Relaxed structures: Mg2Cd3Hg3Se8

One point defect at a time was put into Mg2Cd3Hg3Se8: Hg vacancy (site 1 of 2); Se interstitial. The perfect cell has 32 atoms. Its lattice was held, and the atoms relaxed.

Mg2Cd3Hg3Se8 (P222), relaxed in PBE (VASP):
{"group": "P222", "cell": {"a": 6.156, "b": 6.188, "c": 12.353}, "sites": [["Cd", "1h", 0.5, 0.5, 0.5], ["Cd", "2s", 0, 0.5, 0.2506], ["Hg", "1e", 0.5, 0.5, 0], ["Hg", "2r", 0.5, 0, 0.2511], ["Mg", "1a", 0, 0, 0], ["Mg", "1d", 0, 0, 0.5], ["Se", "4u", 0.2411, 0.2445, 0.8772], ["Se", "4u", 0.2424, 0.2467, 0.3792]]}

A neutral Hg vacancy (site 1 of 2) in Mg2Cd3Hg3Se8 (P222), 32-atom cell, spin-polarized, relaxed in PBE (VASP):
{"group": "F222", "cell": {"a": 12.312, "b": 12.376, "c": 24.706}, "sites": [["Cd", "8h", 0.25, 0.25, 0.0005], ["Cd", "16k", 0.0038, 0.247, 0.6268], ["Hg", "4c", 0.25, 0.25, 0.25], ["Hg", "16k", 0.2418, 0.0082, 0.6286], ["Mg", "4a", 0, 0, 0], ["Mg", "4b", 0, 0, 0.5], ["Mg", "8g", 0, 0, 0.2509], ["Se", "16k", 0.1215, 0.1225, 0.4383], ["Se", "16k", 0.1218, 0.1216, 0.1878], ["Se", "16k", 0.1224, 0.123, 0.9388], ["Se", "16k", 0.1247, 0.1298, 0.694]]}

A neutral Se interstitial in Mg2Cd3Hg3Se8 (P222), 32-atom cell, relaxed in PBE (VASP):
33
Lattice="-6.1879 6.1559 0 6.1879 6.1559 0 0 -6.1559 -12.3531" pbc="T T T"
Se -2.514 -1.284 -11.984
Se 1.401 1.329 -10.892
Se -4.624 1.392 -10.856
Se -1.551 4.678 -10.898
Se -1.013 -1.111 -10.05
Hg -0.01 3.095 -9.394
Cd 2.96 -0.159 -9.267
Hg 0.011 -3.451 -9.193
Cd -3.15 0.163 -8.954
Se 4.536 1.326 -7.665
Se 1.446 4.632 -7.696
Se 1.45 -1.588 -7.628
Se -1.49 1.701 -7.576
Cd 3.02 3.021 -6.264
Mg -0.029 0.027 -6.239
Mg -0.053 6.093 -6.167
Cd -3.114 3.163 -6.057
Se 4.562 4.67 -4.864
Se 1.488 1.482 -4.726
Se 1.487 7.612 -4.741
Se -1.555 4.715 -4.591
Hg -0.093 9.297 -3.31
Cd 2.988 6.038 -3.191
Hg -0.002 3.09 -3.148
Cd -3.196 6.192 -3.052
Se -1.351 1.183 -1.732
Se -4.687 4.511 -1.66
Se -1.518 7.728 -1.645
Se 1.465 4.627 -1.507
Mg -0.195 6.063 -0.111
Hg 3.181 8.494 -0.127
Mg 0.133 12.123 -0.063
Hg -3.078 9.19 -0.049
